Relaxed structures: HgZn2Te3

In HgZn2Te3, one Zn atom in 8 (site 4 of 4) was replaced by Al, Ga or Sb. All runs used one cell of 24 atoms, in which the atoms and the lattice relaxed.

HgZn2Te3 (Pm), relaxed in r2SCAN:
{"group": "Pm", "cell": {"a": 7.684, "b": 4.421, "c": 10.856, "beta": 90.26}, "sites": [["Hg", "1a", 0.3376, 0, 0.8337], ["Hg", "1a", 0.9964, 0, 0.5042], ["Te", "1a", 0.3334, 0, 0.0934], ["Te", "1a", 0.6548, 0, 0.4091], ["Te", "1a", 0.9847, 0, 0.7628], ["Te", "1b", 0.1794, 0.5, 0.4101], ["Te", "1b", 0.517, 0.5, 0.7365], ["Te", "1b", 0.8315, 0.5, 0.0865], ["Zn", "1a", 0.6669, 0, 0.1656], ["Zn", "1b", 0.1653, 0.5, 0.1659], ["Zn", "1b", 0.5035, 0.5, 0.4917], ["Zn", "1b", 0.8295, 0.5, 0.8406]]}

HgZn2Te3 (Pm), relaxed in PBEsol:
{"group": "Pm", "cell": {"a": 7.619, "b": 4.387, "c": 10.758, "beta": 90.21}, "sites": [["Hg", "1a", 0.3373, 0, 0.8336], ["Hg", "1a", 0.9962, 0, 0.5036], ["Te", "1a", 0.3334, 0, 0.0934], ["Te", "1a", 0.6547, 0, 0.4092], ["Te", "1a", 0.9849, 0, 0.7624], ["Te", "1b", 0.1793, 0.5, 0.4103], ["Te", "1b", 0.5169, 0.5, 0.737], ["Te", "1b", 0.8317, 0.5, 0.0867], ["Zn", "1a", 0.667, 0, 0.1653], ["Zn", "1b", 0.1652, 0.5, 0.1657], ["Zn", "1b", 0.5036, 0.5, 0.4922], ["Zn", "1b", 0.8299, 0.5, 0.8406]]}

HgZn2Te3 (Pm), relaxed in r2SCAN+rVV10:
{"group": "Pm", "cell": {"a": 7.638, "b": 4.394, "c": 10.792, "beta": 90.26}, "sites": [["Hg", "1a", 0.3381, 0, 0.8337], ["Hg", "1a", 0.9963, 0, 0.5047], ["Te", "1a", 0.3332, 0, 0.0934], ["Te", "1a", 0.655, 0, 0.409], ["Te", "1a", 0.985, 0, 0.7632], ["Te", "1b", 0.1792, 0.5, 0.4101], ["Te", "1b", 0.5173, 0.5, 0.7361], ["Te", "1b", 0.8312, 0.5, 0.0865], ["Zn", "1a", 0.6668, 0, 0.1654], ["Zn", "1b", 0.1647, 0.5, 0.1657], ["Zn", "1b", 0.5035, 0.5, 0.4914], ["Zn", "1b", 0.8295, 0.5, 0.8407]]}

HgZn2Te3 (Pm), relaxed in HSE06:
{"group": "Pm", "cell": {"a": 7.703, "b": 4.438, "c": 10.887, "beta": 90.16}, "sites": [["Hg", "1a", 0.3362, 0, 0.8335], ["Hg", "1a", 0.9964, 0, 0.5024], ["Te", "1a", 0.3336, 0, 0.0924], ["Te", "1a", 0.6554, 0, 0.41], ["Te", "1a", 0.9859, 0, 0.7607], ["Te", "1b", 0.1786, 0.5, 0.4109], ["Te", "1b", 0.5153, 0.5, 0.7388], ["Te", "1b", 0.8322, 0.5, 0.0864], ["Zn", "1a", 0.667, 0, 0.1656], ["Zn", "1b", 0.1659, 0.5, 0.166], ["Zn", "1b", 0.5032, 0.5, 0.4934], ["Zn", "1b", 0.8304, 0.5, 0.8399]]}

Al substituting for Zn (site 4 of 4) in HgZn2Te3 (Pm), 1 in 8, relaxed in r2SCAN:
24
Lattice="0 -8.8663 0 7.7548 -4.4331 -0.0461 -0.0653 4.4331 10.9016" pbc="T T T"
Zn 1.313 -2.217 1.728
Zn 1.307 -6.65 1.753
Hg 5.146 -8.876 1.856
Hg 5.146 -4.423 1.856
Te 0.124 -4.43 2.572
Te 0.124 -0.003 2.572
Te 3.719 -6.65 2.847
Te 3.706 -2.217 2.856
Hg 0.016 -4.465 5.401
Hg 0.016 0.032 5.401
Zn 3.791 -6.65 5.512
Zn 3.802 -2.217 5.512
Te 6.316 -6.65 6.4
Te 2.648 -4.434 6.426
Te 6.301 -2.217 6.38
Te 2.648 0.001 6.426
Al 6.393 -6.65 9.046
Zn 6.447 -2.217 9.009
Zn 2.518 -4.465 9.051
Zn 2.518 0.032 9.051
Te 5.105 -4.427 9.861
Te 1.247 -2.217 9.935
Te 5.105 -0.006 9.861
Te 1.244 2.217 9.945

Al substituting for Zn (site 4 of 4) in HgZn2Te3 (Pm), 1 in 8, relaxed in PBEsol:
24
Lattice="0 -8.8128 0 7.6802 -4.4064 -0.0289 -0.0411 4.4064 10.8002" pbc="T T T"
Zn 1.297 -6.61 1.742
Zn 1.299 -2.203 1.719
Hg 5.102 -8.823 1.837
Hg 5.102 -4.396 1.837
Te 0.122 -4.404 2.56
Te 0.122 -0.003 2.56
Te 3.699 -6.61 2.817
Te 3.685 -2.203 2.825
Hg 0.028 -4.438 5.363
Hg 0.028 0.031 5.363
Zn 3.766 -6.61 5.46
Zn 3.781 -2.203 5.46
Te 6.274 -6.61 6.333
Te 6.26 -2.203 6.335
Te 2.638 -4.406 6.367
Te 2.638 0 6.367
Al 6.353 -6.61 8.981
Zn 2.507 -4.437 8.977
Zn 6.405 -2.203 8.95
Zn 2.507 0.031 8.977
Te 5.067 -4.388 9.785
Te 5.067 -0.018 9.785
Te 1.27 -2.203 9.853
Te 1.252 2.203 9.86

Al substituting for Zn (site 4 of 4) in HgZn2Te3 (Pm), 1 in 8, relaxed in r2SCAN+rVV10:
24
Lattice="0 -8.7986 0 7.7209 -4.3993 -0.047 -0.0667 4.3993 10.8282" pbc="T T T"
Zn 1.304 -6.599 1.735
Zn 1.305 -2.2 1.71
Hg 5.127 -8.811 1.848
Hg 5.127 -4.387 1.848
Te 0.123 -4.396 2.552
Te 0.123 -0.003 2.552
Te 3.697 -6.599 2.827
Te 3.68 -2.2 2.837
Hg 0.021 -4.433 5.364
Hg 0.021 0.034 5.364
Zn 3.773 -6.599 5.473
Zn 3.782 -2.2 5.474
Te 6.286 -6.599 6.347
Te 6.268 -2.2 6.334
Te 2.635 -4.4 6.384
Te 2.635 0.001 6.384
Zn 6.419 -2.2 8.949
Al 6.365 -6.599 8.986
Zn 2.509 -4.429 8.995
Zn 2.509 0.03 8.995
Te 5.078 -4.387 9.798
Te 5.078 -0.012 9.798
Te 1.244 -2.2 9.866
Te 1.235 2.2 9.875

Al substituting for Zn (site 4 of 4) in HgZn2Te3 (Pm), 1 in 8, relaxed in HSE06:
24
Lattice="0 -8.9137 0 7.7556 -4.4569 -0.0352 -0.0497 4.4569 10.9545" pbc="T T T"
Zn 1.309 -2.228 1.749
Zn 1.296 -6.685 1.776
Hg 5.147 -8.925 1.866
Hg 5.147 -4.446 1.866
Te 0.111 -4.451 2.609
Te 0.111 -0.006 2.609
Te 3.739 -6.685 2.85
Te 3.726 -2.228 2.858
Hg 0.023 -4.492 5.441
Hg 0.023 0.035 5.441
Zn 3.807 -6.685 5.535
Zn 3.819 -2.228 5.53
Te 6.348 -6.685 6.441
Te 2.657 -4.456 6.449
Te 6.326 -2.228 6.414
Te 2.657 -0.001 6.449
Al 6.4 -6.685 9.092
Zn 2.528 -4.493 9.091
Zn 6.457 -2.228 9.059
Zn 2.528 0.036 9.091
Te 5.128 -4.46 9.926
Te 5.128 0.004 9.926
Te 1.24 -2.228 9.984
Te 1.255 2.228 10.004

Ga substituting for Zn (site 4 of 4) in HgZn2Te3 (Pm), 1 in 8, relaxed in r2SCAN:
24
Lattice="0 -8.8897 0 7.7455 -4.4449 -0.0281 -0.0398 4.4449 10.8819" pbc="T T T"
Zn 1.327 -6.667 1.747
Zn 1.311 -2.222 1.722
Hg 5.14 -8.892 1.856
Hg 5.14 -4.443 1.856
Te 0.126 -4.446 2.562
Te 0.126 0.002 2.562
Te 3.715 -2.222 2.846
Te 3.727 -6.667 2.861
Hg 0.02 -4.469 5.389
Hg 0.02 0.024 5.389
Zn 3.801 -6.667 5.515
Zn 3.812 -2.222 5.507
Te 6.323 -6.667 6.352
Te 2.652 -4.443 6.416
Te 6.314 -2.222 6.378
Te 2.652 -0.002 6.416
Zn 6.443 -2.222 9.019
Ga 6.413 -6.667 9.065
Zn 2.543 -4.46 9.052
Zn 2.543 0.015 9.052
Te 5.099 -4.392 9.874
Te 1.327 -2.222 9.948
Te 5.099 -0.052 9.874
Te 1.265 2.222 9.922

Ga substituting for Zn (site 4 of 4) in HgZn2Te3 (Pm), 1 in 8, relaxed in PBEsol:
24
Lattice="0 -8.8243 0 7.6743 -4.4121 -0.0232 -0.0329 4.4121 10.7897" pbc="T T T"
Zn 1.312 -6.618 1.736
Zn 1.298 -2.206 1.713
Hg 5.093 -8.827 1.836
Hg 5.093 -4.41 1.836
Te 0.124 -4.414 2.547
Te 0.124 0.001 2.547
Te 3.699 -6.618 2.833
Te 3.687 -2.206 2.82
Hg 0.023 -4.434 5.35
Hg 0.023 0.022 5.35
Zn 3.768 -6.618 5.467
Zn 3.783 -2.206 5.459
Te 6.271 -6.618 6.296
Te 6.265 -2.206 6.327
Te 2.633 -4.409 6.361
Te 2.633 -0.003 6.361
Zn 6.394 -2.206 8.949
Ga 6.361 -6.618 8.994
Zn 2.52 -4.429 8.978
Zn 2.52 0.017 8.978
Te 5.055 -4.355 9.794
Te 5.055 -0.057 9.794
Te 1.259 2.206 9.843
Te 1.321 -2.206 9.868

Ga substituting for Zn (site 4 of 4) in HgZn2Te3 (Pm), 1 in 8, relaxed in r2SCAN+rVV10:
24
Lattice="0 -8.8349 0 7.6973 -4.4174 -0.029 -0.0411 4.4174 10.8143" pbc="T T T"
Zn 1.321 -6.626 1.735
Zn 1.302 -2.209 1.708
Hg 5.105 -8.837 1.843
Hg 5.105 -4.415 1.843
Te 0.124 -4.419 2.542
Te 0.124 0.002 2.542
Te 3.704 -6.626 2.848
Te 3.69 -2.209 2.829
Hg 0.019 -4.441 5.351
Hg 0.019 0.023 5.351
Zn 3.778 -6.626 5.486
Zn 3.786 -2.209 5.473
Te 6.286 -6.626 6.314
Te 6.274 -2.209 6.336
Te 2.634 -4.415 6.377
Te 2.634 -0.003 6.377
Ga 6.374 -6.626 9.014
Zn 2.524 -4.433 8.997
Zn 6.405 -2.209 8.963
Zn 2.524 0.015 8.997
Te 5.065 -4.363 9.812
Te 5.065 -0.055 9.812
Te 1.319 -2.209 9.886
Te 1.257 2.209 9.859

Sb substituting for Zn (site 4 of 4) in HgZn2Te3 (Pm), 1 in 8, relaxed in r2SCAN:
24
Lattice="0 -8.968 0 7.8299 -4.484 0.1359 0.1896 4.484 10.9574" pbc="T T T"
Zn 1.363 -2.242 1.753
Zn 1.455 -6.726 1.885
Hg 5.294 -8.983 2.044
Hg 5.294 -4.469 2.044
Te 0.201 -4.488 2.6
Te 0.201 0.004 2.6
Te 3.791 -2.242 2.923
Te 3.835 -6.726 2.971
Hg 7.918 -8.987 5.589
Zn 3.699 -6.726 5.591
Hg 7.918 -4.465 5.589
Zn 3.93 -2.242 5.607
Te 6.267 -6.726 6.211
Te 2.714 -4.444 6.54
Te 6.455 -2.242 6.542
Te 2.714 -0.04 6.54
Sb 6.795 -6.726 9.041
Zn 2.819 -4.495 9.204
Zn 6.741 -2.242 9.199
Zn 2.819 0.011 9.204
Te 1.511 2.242 10.01
Te 5.382 -4.37 10.067
Te 5.382 -0.114 10.067
Te 1.928 -2.242 10.259

Sb substituting for Zn (site 4 of 4) in HgZn2Te3 (Pm), 1 in 8, relaxed in PBEsol:
24
Lattice="0 -8.8986 0 7.7725 -4.4493 0.1068 0.1497 4.4493 10.8352" pbc="T T T"
Zn 1.339 -2.225 1.736
Zn 1.428 -6.674 1.872
Hg 5.242 -8.921 1.993
Hg 5.242 -4.427 1.993
Te 0.183 -4.454 2.572
Te 0.183 0.005 2.572
Te 3.817 -6.674 2.911
Te 3.752 -2.225 2.867
Hg 7.835 -8.913 5.506
Zn 3.688 -6.674 5.514
Hg 7.835 -4.435 5.506
Zn 3.886 -2.225 5.524
Te 6.234 -6.674 6.168
Te 2.681 -4.416 6.432
Te 6.386 -2.225 6.434
Te 2.681 -0.034 6.432
Sb 6.76 -6.674 9.013
Zn 2.749 -4.491 9.063
Zn 6.646 -2.225 9.064
Zn 2.749 0.041 9.063
Te 5.276 -4.33 9.944
Te 5.276 -0.119 9.944
Te 1.437 2.225 9.892
Te 1.912 -2.225 10.124

Sb substituting for Zn (site 4 of 4) in HgZn2Te3 (Pm), 1 in 8, relaxed in r2SCAN+rVV10:
24
Lattice="0 -8.9144 0 7.7032 -4.4572 0.2124 0.294 4.4572 10.939" pbc="T T T"
Zn 1.38 -2.229 1.764
Hg 5.221 -8.943 2.018
Zn 1.476 -6.686 1.951
Hg 5.221 -4.429 2.018
Te 0.216 -4.456 2.594
Te 0.216 -0.001 2.594
Te 3.834 -6.686 3.021
Te 3.762 -2.229 2.974
Hg 7.755 -8.889 5.622
Zn 3.595 -6.686 5.621
Hg 7.755 -4.482 5.622
Zn 3.899 -2.229 5.65
Te 6.125 -6.686 6.319
Te 2.651 -4.398 6.567
Te 6.396 -2.229 6.613
Te 2.651 -0.059 6.567
Sb 6.948 -6.686 9.091
Zn 2.899 -4.47 9.206
Zn 2.899 0.012 9.206
Zn 6.776 -2.229 9.251
Te 1.622 2.229 10.02
Te 5.454 -4.36 10.073
Te 5.454 -0.097 10.073
Te 2.053 -2.229 10.318

Sb substituting for Zn (site 4 of 4) in HgZn2Te3 (Pm), 1 in 8, relaxed in HSE06:
24
Lattice="0 -8.9559 0 7.8391 -4.478 0.1508 0.2092 4.478 11.0402" pbc="T T T"
Zn 1.364 -2.239 1.786
Zn 1.475 -6.717 1.912
Hg 5.295 -8.977 2.015
Hg 5.295 -4.457 2.015
Te 0.175 -4.486 2.639
Te 0.175 0.008 2.639
Te 3.877 -6.717 2.999
Te 3.813 -2.239 2.95
Hg 7.938 -8.984 5.629
Zn 3.746 -6.717 5.634
Hg 7.938 -4.45 5.629
Zn 3.954 -2.239 5.652
Te 6.316 -6.717 6.328
Te 2.715 -4.442 6.588
Te 6.483 -2.239 6.618
Te 2.715 -0.036 6.588
Sb 6.827 -6.717 9.141
Zn 2.819 -4.498 9.264
Zn 6.766 -2.239 9.292
Zn 2.819 0.02 9.264
Te 5.394 -4.388 10.141
Te 5.394 -0.09 10.141
Te 1.514 2.239 10.107
Te 1.98 -2.239 10.358
